Relaxed structures: Fe2Co3Ag3

A uniaxial stress strained Fe2Co3Ag3 along [001]. Positive strain is tensile. The atoms and the rest of the lattice relaxed, so that the only stress is the imposed one.

Fe2Co3Ag3 (P4mm), spin-polarized, relaxed in PBEsol (GPAW):
{"group": "P4mm", "cell": {"a": 3.822, "c": 7.208}, "sites": [["Ag", "1b", 0.5, 0.5, 0.9848], ["Ag", "2c", 0, 0.5, 0.2637], ["Co", "1b", 0.5, 0.5, 0.5328], ["Co", "2c", 0, 0.5, 0.7356], ["Fe", "1a", 0, 0, 0.5366], ["Fe", "1a", 0, 0, 0.9473]]}

Fe2Co3Ag3 (P4mm), -0.75% uniaxial strain along [001], spin-polarized, relaxed in PBEsol (GPAW):
{"group": "P4mm", "cell": {"a": 3.835, "c": 7.157}, "sites": [["Ag", "1b", 0.5, 0.5, 0.9846], ["Ag", "2c", 0, 0.5, 0.2637], ["Co", "1b", 0.5, 0.5, 0.5331], ["Co", "2c", 0, 0.5, 0.7352], ["Fe", "1a", 0, 0, 0.5369], ["Fe", "1a", 0, 0, 0.9477]]}

Fe2Co3Ag3 (P4mm), +0.75% uniaxial strain along [001], spin-polarized, relaxed in PBEsol (GPAW):
{"group": "P4mm", "cell": {"a": 3.811, "c": 7.265}, "sites": [["Ag", "1b", 0.5, 0.5, 0.9852], ["Ag", "2c", 0, 0.5, 0.2637], ["Co", "1b", 0.5, 0.5, 0.5326], ["Co", "2c", 0, 0.5, 0.736], ["Fe", "1a", 0, 0, 0.5364], ["Fe", "1a", 0, 0, 0.9464]]}

Fe2Co3Ag3 (P4mm), +1.5% uniaxial strain along [001], spin-polarized, relaxed in PBEsol (GPAW):
{"group": "P4mm", "cell": {"a": 3.799, "c": 7.319}, "sites": [["Ag", "1b", 0.5, 0.5, 0.9855], ["Ag", "2c", 0, 0.5, 0.2638], ["Co", "1b", 0.5, 0.5, 0.5325], ["Co", "2c", 0, 0.5, 0.7363], ["Fe", "1a", 0, 0, 0.5363], ["Fe", "1a", 0, 0, 0.9455]]}

Fe2Co3Ag3 (P4mm), +1.5% uniaxial strain along [001], other dimensions held, spin-polarized, relaxed in PBEsol (GPAW):
{"group": "P4mm", "cell": {"a": 3.822, "c": 7.319}, "sites": [["Ag", "1b", 0.5, 0.5, 0.9854], ["Ag", "2c", 0, 0.5, 0.2642], ["Co", "1b", 0.5, 0.5, 0.5335], ["Co", "2c", 0, 0.5, 0.7358], ["Fe", "1a", 0, 0, 0.5371], ["Fe", "1a", 0, 0, 0.9441]]}
